Relaxed structures: MoAl4

In MoAl4, one Mo atom in 6 (10-fold site) was replaced by Mg, Cu or Pt. All runs used one cell of 30 atoms, in which the atoms and the lattice relaxed.

MoAl4 (Cm), relaxed in HSEsol:
{"group": "Cm", "cell": {"a": 5.219, "b": 17.648, "c": 5.179, "beta": 99.99}, "sites": [["Al", "2a", 0.345, 0.5, 0.4844], ["Al", "2a", 0.4921, 0, 0.8451], ["Al", "4b", 0.1702, 0.1167, 0.7743], ["Al", "4b", 0.3009, 0.2359, 0.4122], ["Al", "4b", 0.3043, 0.3781, 0.178], ["Al", "4b", 0.33, 0.0769, 0.3057], ["Al", "4b", 0.4654, 0.2495, 0.917], ["Mo", "2a", 0.0024, 0, 0.0013], ["Mo", "4b", 0.156, 0.3619, 0.6577]]}

Mg substituting for Mo (10-fold site) in MoAl4 (Cm), 1 in 6, relaxed in r2SCAN:
30
Lattice="4.4068 -0.0059 5.1743 -6.072 -0.0022 5.0337 2.6229 -8.9203 0.0427" pbc="T T T"
Al 1.599 -6.548 1.074
Al 1.551 -1.415 1.498
Al 1.184 -4.112 2.158
Al -1.212 -0.004 2.564
Mo -2.376 -2.418 3.415
Mo 0.247 -6.513 3.454
Mo 2.882 -2.414 3.498
Al -2.395 -6.762 3.86
Al 0.193 -2.142 3.919
Al 2.821 -6.777 3.971
Al 4.28 -8.915 4.087
Al -3.35 -0.002 4.357
Al -0.976 -4.498 4.735
Al -3.59 -4.414 4.719
Al 4.266 -4.509 4.81
Al 1.642 -4.418 4.768
Mo -0.821 -0.006 5.121
Mg 4.145 -0.012 5.063
Al 0.762 -6.664 6.124
Al -1.855 -2.259 6.096
Al 3.419 -2.387 6.22
Al 0.855 -1.407 6.527
Al 3.451 -7.585 6.613
Al -1.919 -7.492 6.569
Al -2.266 -4.748 7.236
Al 2.983 -4.82 7.274
Al 0.366 -4.191 7.251
Al 0.407 -8.913 7.443
Mo -0.579 -6.497 8.551
Al -0.596 -2.163 8.953

Mg substituting for Mo (10-fold site) in MoAl4 (Cm), 1 in 6, relaxed in PBEsol:
30
Lattice="4.3929 -0.0045 5.167 -6.0871 -0.0019 5.0556 2.6221 -8.9108 0.0338" pbc="T T T"
Al 1.551 -6.559 1.052
Al 1.526 -1.412 1.509
Al 1.211 -4.116 2.148
Al -1.223 -0.005 2.566
Mo 0.245 -6.504 3.447
Mo -2.377 -2.42 3.417
Mo 2.879 -2.413 3.48
Al -2.399 -6.754 3.868
Al 0.194 -2.14 3.936
Al 2.821 -6.77 3.975
Al 4.283 -8.906 4.105
Al -3.358 -0.004 4.365
Al -0.982 -4.491 4.737
Al -3.598 -4.418 4.728
Al 4.257 -4.496 4.796
Al 1.634 -4.418 4.759
Mo -0.839 -0.005 5.125
Mg 4.147 -0.011 5.055
Al 0.712 -6.665 6.111
Al -1.91 -2.246 6.089
Al 3.355 -2.366 6.199
Al 3.386 -7.583 6.646
Al -1.955 -7.474 6.59
Al 0.782 -1.391 6.578
Al -2.252 -4.729 7.241
Al 0.382 -4.192 7.247
Al 2.997 -4.805 7.263
Al 0.414 -8.904 7.458
Mo -0.596 -6.487 8.551
Al -0.614 -2.164 8.97

Mg substituting for Mo (10-fold site) in MoAl4 (Cm), 1 in 6, relaxed in HSE06:
30
Lattice="4.3796 -0.0048 5.1752 -6.0913 -0.0023 5.0829 2.6198 -8.9271 0.0296" pbc="T T T"
Al 1.536 -6.577 1.037
Al 1.49 -1.399 1.54
Al 1.23 -4.121 2.13
Al -1.205 -0.005 2.601
Mo 0.24 -6.519 3.441
Mo -2.381 -2.414 3.416
Mo 2.877 -2.417 3.472
Al -2.398 -6.747 3.919
Al 2.817 -6.792 4.007
Al 0.191 -2.138 3.97
Al 4.273 -8.924 4.113
Al -3.342 -0.002 4.411
Al -0.988 -4.485 4.738
Al -3.599 -4.432 4.739
Al 1.627 -4.434 4.749
Al 4.249 -4.502 4.785
Mg 4.143 -0.012 5.051
Mo -0.832 -0.006 5.16
Al 0.671 -6.693 6.107
Al -1.946 -2.233 6.095
Al 3.34 -2.368 6.197
Al -2.004 -7.509 6.646
Al 0.75 -1.393 6.623
Al 3.341 -7.601 6.698
Al 3.006 -4.802 7.263
Al -2.241 -4.737 7.254
Al 0.392 -4.222 7.258
Al 0.373 -8.917 7.468
Mo -0.613 -6.506 8.565
Al -0.62 -2.182 9.016

Mg substituting for Mo (10-fold site) in MoAl4 (Cm), 1 in 6, relaxed in HSEsol:
30
Lattice="4.3625 -0.0054 5.1504 -6.0621 -0.0023 5.054 2.6087 -8.8836 0.0313" pbc="T T T"
Al 1.532 -6.543 1.033
Al 1.492 -1.396 1.527
Al 1.219 -4.101 2.126
Al -1.202 -0.004 2.584
Mo 0.24 -6.487 3.426
Mo -2.37 -2.403 3.4
Mo 2.864 -2.405 3.458
Al -2.388 -6.717 3.893
Al 0.19 -2.127 3.943
Al 2.804 -6.759 3.984
Al 4.258 -8.88 4.097
Al -3.327 -0.002 4.381
Al -0.98 -4.466 4.716
Al -3.58 -4.407 4.716
Al 1.623 -4.41 4.73
Al 4.233 -4.482 4.767
Mg 4.127 -0.012 5.03
Mo -0.828 -0.006 5.13
Al 0.675 -6.658 6.078
Al -1.929 -2.225 6.064
Al 3.33 -2.359 6.168
Al -1.985 -7.47 6.607
Al 0.755 -1.39 6.582
Al 3.333 -7.565 6.661
Al 2.99 -4.781 7.232
Al -2.234 -4.715 7.221
Al 0.388 -4.199 7.227
Al 0.381 -8.874 7.434
Mo -0.606 -6.473 8.523
Al -0.615 -2.168 8.965

Cu substituting for Mo (10-fold site) in MoAl4 (Cm), 1 in 6, relaxed in r2SCAN:
30
Lattice="4.3741 0.0005 5.1275 -6.0507 -0.0016 5.0081 2.6045 -8.8584 0.0305" pbc="T T T"
Cu -0.024 -0.001 0.035
Al 1.534 -6.606 0.974
Al 1.56 -1.39 1.47
Al 1.136 -4.092 2.097
Al -1.236 -0.009 2.463
Mo 0.232 -6.479 3.402
Mo -2.374 -2.4 3.37
Mo 2.853 -2.416 3.427
Al -2.427 -6.76 3.84
Al 2.828 -6.79 3.893
Al 0.219 -2.077 3.876
Al -3.357 -0.005 4.244
Al 4.447 -8.856 4.296
Al -0.977 -4.45 4.675
Al -3.588 -4.404 4.676
Al 1.626 -4.411 4.694
Al 4.227 -4.466 4.759
Mo 1.771 -8.858 5.102
Al -1.893 -2.232 6.037
Al 0.722 -6.622 6.067
Al 3.324 -2.264 6.076
Al -1.884 -7.426 6.48
Al 3.325 -7.507 6.599
Al 0.715 -1.38 6.565
Al 2.915 -4.755 7.193
Al -2.314 -4.726 7.163
Al 0.305 -4.131 7.177
Al 0.488 -8.855 7.528
Mo -0.603 -6.427 8.45
Al -0.648 -2.1 8.957

Cu substituting for Mo (10-fold site) in MoAl4 (Cm), 1 in 6, relaxed in PBEsol:
30
Lattice="4.3608 0 5.1238 -6.0634 -0.0023 5.0311 2.6041 -8.849 0.0248" pbc="T T T"
Cu -0.019 -0.004 0.04
Al 1.489 -6.618 0.952
Al 1.516 -1.39 1.494
Al 1.172 -4.106 2.091
Al -1.232 -0.008 2.477
Mo 0.235 -6.471 3.393
Mo -2.371 -2.398 3.369
Mo 2.85 -2.415 3.413
Al -2.425 -6.753 3.867
Al 2.827 -6.774 3.912
Al 0.218 -2.082 3.897
Al 4.444 -8.847 4.296
Al -3.356 -0.004 4.267
Al 4.221 -4.451 4.747
Al -3.592 -4.403 4.683
Al -0.982 -4.442 4.678
Al 1.618 -4.413 4.695
Mo 1.759 -8.849 5.102
Al -1.95 -2.21 6.032
Al 0.66 -6.635 6.055
Al 3.265 -2.245 6.06
Al -1.948 -7.425 6.529
Al 3.274 -7.504 6.625
Al 0.666 -1.375 6.595
Al -2.287 -4.704 7.166
Al 2.936 -4.743 7.188
Al 0.329 -4.138 7.174
Al 0.487 -8.846 7.549
Mo -0.618 -6.418 8.454
Al -0.661 -2.098 8.98

Cu substituting for Mo (10-fold site) in MoAl4 (Cm), 1 in 6, relaxed in HSE06:
30
Lattice="4.3611 -0.0008 5.14 -6.0749 -0.0013 5.0563 2.6086 -8.8626 0.0227" pbc="T T T"
Cu 0.014 -0.012 0.076
Al 1.479 -6.647 0.936
Al 1.504 -1.423 1.513
Al 1.198 -4.143 2.096
Al -1.232 -0.01 2.521
Mo 0.225 -6.48 3.392
Mo -2.382 -2.401 3.372
Mo 2.845 -2.422 3.413
Al -2.436 -6.761 3.887
Al 2.824 -6.791 3.934
Al 0.214 -2.082 3.927
Al 4.445 -8.859 4.289
Al -3.345 -0.004 4.299
Al -3.602 -4.415 4.701
Al -0.989 -4.443 4.688
Al 1.615 -4.425 4.703
Al 4.222 -4.455 4.761
Mo -0.836 -0.001 5.116
Al -1.972 -2.193 6.042
Al 0.643 -6.661 6.06
Al 3.248 -2.239 6.066
Al -1.972 -7.392 6.563
Al 0.65 -1.379 6.636
Al 3.264 -7.514 6.659
Al -2.264 -4.676 7.203
Al 2.959 -4.729 7.205
Al 0.354 -4.17 7.195
Al 0.455 -8.855 7.573
Mo -0.636 -6.424 8.474
Al -0.67 -2.103 9.017

Cu substituting for Mo (10-fold site) in MoAl4 (Cm), 1 in 6, relaxed in HSEsol:
30
Lattice="4.3424 -0.0013 5.1148 -6.0421 -0.0014 5.0259 2.596 -8.8181 0.0245" pbc="T T T"
Cu 0.013 -0.011 0.072
Al 1.478 -6.611 0.933
Al 1.503 -1.412 1.502
Al 1.184 -4.117 2.089
Al -1.225 -0.01 2.502
Mo 0.226 -6.448 3.377
Mo -2.368 -2.388 3.355
Mo 2.833 -2.41 3.398
Al 2.811 -6.759 3.912
Al -2.424 -6.73 3.864
Al 0.214 -2.07 3.902
Al 4.43 -8.815 4.274
Al -3.328 -0.004 4.27
Al -3.581 -4.39 4.675
Al -0.98 -4.424 4.664
Al 1.611 -4.4 4.681
Al 4.205 -4.435 4.739
Mo -0.832 -0.001 5.086
Al 0.647 -6.624 6.03
Al -1.955 -2.187 6.01
Al 3.24 -2.229 6.036
Al -1.952 -7.361 6.524
Al 3.254 -7.475 6.621
Al 0.653 -1.373 6.597
Al -2.26 -4.66 7.166
Al 2.939 -4.709 7.172
Al 0.346 -4.144 7.162
Al 0.463 -8.812 7.536
Mo -0.628 -6.392 8.431
Al -0.664 -2.09 8.968

Pt substituting for Mo (10-fold site) in MoAl4 (Cm), 1 in 6, relaxed in r2SCAN:
30
Lattice="4.3375 0.009 5.0894 -6.1236 0.0017 5.0756 2.6091 -8.8372 -0.007" pbc="T T T"
Pt 2.581 -8.819 0.028
Al 1.46 -6.562 0.977
Al 1.538 -1.353 1.49
Al 1.138 -4.067 2.072
Al -1.297 -0.01 2.482
Mo 0.201 -6.46 3.39
Mo -2.421 -2.407 3.39
Mo 2.839 -2.389 3.404
Al -2.453 -6.718 3.803
Al 2.803 -6.76 3.868
Al 0.175 -2.084 3.891
Al -3.4 -0.011 4.26
Al 1.776 0.001 4.254
Al -3.638 -4.414 4.722
Al -1.018 -4.44 4.7
Al 1.593 -4.4 4.681
Al 4.205 -4.438 4.722
Mo -0.885 0.001 5.085
Al 0.678 -6.604 6.056
Al 3.215 -2.263 6.066
Al -1.992 -2.215 6.051
Al -1.933 -7.353 6.473
Al 3.24 -7.495 6.59
Al 0.613 -1.381 6.585
Al -2.374 -4.682 7.193
Al 2.885 -4.727 7.16
Al 0.266 -4.148 7.173
Al 0.392 -8.828 7.494
Mo -0.681 -6.426 8.469
Al -0.718 -2.119 8.94

Pt substituting for Mo (10-fold site) in MoAl4 (Cm), 1 in 6, relaxed in PBEsol:
30
Lattice="4.321 0.008 5.0839 -6.1332 0.0011 5.0981 2.6078 -8.8341 -0.0125" pbc="T T T"
Pt 2.578 -8.82 0.013
Al 1.411 -6.575 0.954
Al 1.495 -1.356 1.517
Al 1.175 -4.082 2.065
Al -1.287 -0.006 2.493
Mo 0.207 -6.455 3.379
Mo -2.416 -2.403 3.389
Mo 2.838 -2.389 3.392
Al -2.446 -6.709 3.84
Al 2.799 -6.748 3.888
Al 0.175 -2.091 3.91
Al -3.402 -0.006 4.275
Al 1.764 0.001 4.255
Al -3.638 -4.416 4.731
Al -1.021 -4.43 4.699
Al 1.587 -4.408 4.679
Al 4.198 -4.424 4.707
Mo -0.901 0.001 5.089
Al 0.602 -6.626 6.042
Al -2.048 -2.194 6.045
Al 3.154 -2.249 6.049
Al -2.011 -7.378 6.549
Al 3.187 -7.496 6.611
Al 0.568 -1.376 6.608
Al -2.344 -4.668 7.193
Al 2.903 -4.72 7.152
Al 0.29 -4.156 7.17
Al 0.397 -8.826 7.513
Mo -0.693 -6.423 8.475
Al -0.726 -2.121 8.96

Pt substituting for Mo (10-fold site) in MoAl4 (Cm), 1 in 6, relaxed in HSE06:
30
Lattice="4.3086 0.0083 5.0834 -6.1542 0.0019 5.1305 2.6103 -8.8358 -0.0217" pbc="T T T"
Pt 2.603 -8.822 0.021
Al 1.375 -6.592 0.938
Al 1.465 -1.366 1.54
Al 1.201 -4.106 2.057
Al -1.294 -0.006 2.526
Mo 0.194 -6.456 3.368
Mo -2.435 -2.402 3.392
Mo 2.834 -2.374 3.385
Al 2.791 -6.754 3.904
Al -2.454 -6.703 3.857
Al 0.161 -2.089 3.933
Al -3.406 -0.006 4.298
Al 1.75 0 4.25
Al -1.03 -4.421 4.71
Al 1.578 -4.414 4.682
Al 4.192 -4.415 4.703
Al -3.651 -4.428 4.755
Mo -0.908 0 5.118
Al 0.562 -6.646 6.034
Al -2.094 -2.168 6.049
Al 3.113 -2.239 6.047
Al 3.149 -7.501 6.635
Al -2.059 -7.357 6.587
Al 0.534 -1.381 6.634
Al 2.913 -4.702 7.152
Al -2.333 -4.637 7.213
Al 0.301 -4.186 7.181
Al 0.366 -8.825 7.533
Mo -0.72 -6.437 8.493
Al -0.746 -2.126 8.98

Pt substituting for Mo (10-fold site) in MoAl4 (Cm), 1 in 6, relaxed in HSEsol:
30
Lattice="4.2913 0.0082 5.0599 -6.123 0.0021 5.1014 2.5984 -8.7916 -0.0202" pbc="T T T"
Pt 2.587 -8.778 0.016
Al 1.377 -6.556 0.935
Al 1.465 -1.356 1.528
Al 1.189 -4.081 2.052
Al -1.287 -0.006 2.509
Mo 0.194 -6.425 3.354
Mo -2.422 -2.39 3.376
Mo 2.821 -2.363 3.372
Al -2.443 -6.672 3.834
Al 2.778 -6.721 3.881
Al 0.16 -2.077 3.91
Al 1.746 0.001 4.232
Al -3.389 -0.006 4.274
Al -3.631 -4.402 4.731
Al -1.023 -4.402 4.688
Al 1.573 -4.389 4.661
Al 4.175 -4.396 4.683
Mo -0.903 0 5.09
Al 0.568 -6.608 6.006
Al -2.077 -2.163 6.019
Al 3.108 -2.23 6.018
Al -2.039 -7.321 6.547
Al 3.142 -7.462 6.598
Al 0.538 -1.375 6.596
Al 2.897 -4.681 7.122
Al 0.296 -4.161 7.149
Al -2.326 -4.618 7.181
Al 0.37 -8.781 7.495
Mo -0.712 -6.404 8.451
Al -0.741 -2.113 8.934
